Tetragonal Pd4Ag3Ga from first principles

The starting structure is a calculated one from the Alexandria database (agm006077518).

Method
We optimised the atoms and lattice with plane-wave r2SCAN in our DFT code, keeping the symmetry. For comparison we relaxed it with PBEsol (our DFT code) and the machine-learned potential MACE-MPA-0.

Computing times, on virtual CPUs of a shared AMD EPYC server
Method | k-points | One run
r2SCAN (our DFT code) | 9×9×9 | 79 s on 1 CPU
r2SCAN (VASP) | 9×9×9 | not given
PBEsol (our DFT code) | 9×9×9 | 51 s on 1 CPU
r2SCAN (our DFT code, second run) | 9×9×9 | 46 s on 1 CPU
HSE06 (our DFT code) | 9×9×9 | 68 s on 16 CPUs
HSEsol (our DFT code) | 9×9×9 | 67 s on 16 CPUs
MACE-MPA-0 | n/a | under 1 s on 1 CPU
One run is the wall time to compute the 8-atom cell from scratch, at fixed geometry with those k-points, plus any analysis of its bands, orbitals and charges, which differs between methods.

The density of states is a broadened average over interpolated bands, and can be 20% or more from the value at the Fermi level itself.

Structure
The crystal is tetragonal (I4/mmm). Its primitive cell in fractional coordinates:
a, b, c = 4.209, 4.209, 7.658 Å; α, β, γ = 105.95°, 74.05°, 90°
Ga 0.5 0.5 0
Pd 0.6173 0.8827 0.7655
Pd 0.3827 0.1173 0.2345
Pd 0.1173 0.3827 0.7655
Pd 0.8827 0.6173 0.2345
Ag 0 0 0
Ag 0.2496 0.7504 0.5008
Ag 0.7504 0.2496 0.4992

Properties
Property | r2SCAN | PBEsol | MACE-MPA-0
Formation energy (eV/atom) | −0.265 | −0.254 | −0.243
Volume per atom (Å³) | 15.62 | 15.21 | 16.20
Bulk modulus (GPa) | n/a | 160 | 121
Density of states at E_F (states/eV per atom) | 0.24 | 0.24 | n/a
Shear modulus (GPa) | n/a | 44 | 37
Debye temperature from elasticity (K) | n/a | 269 | 249
Highest phonon at Γ (cm⁻¹) | n/a | 219 | 185

It has no band gap in r2SCAN. It has none in HSE06 or HSEsol either.

Stability
At 0 K, PBEsol finds no imaginary vibration at the zone centre.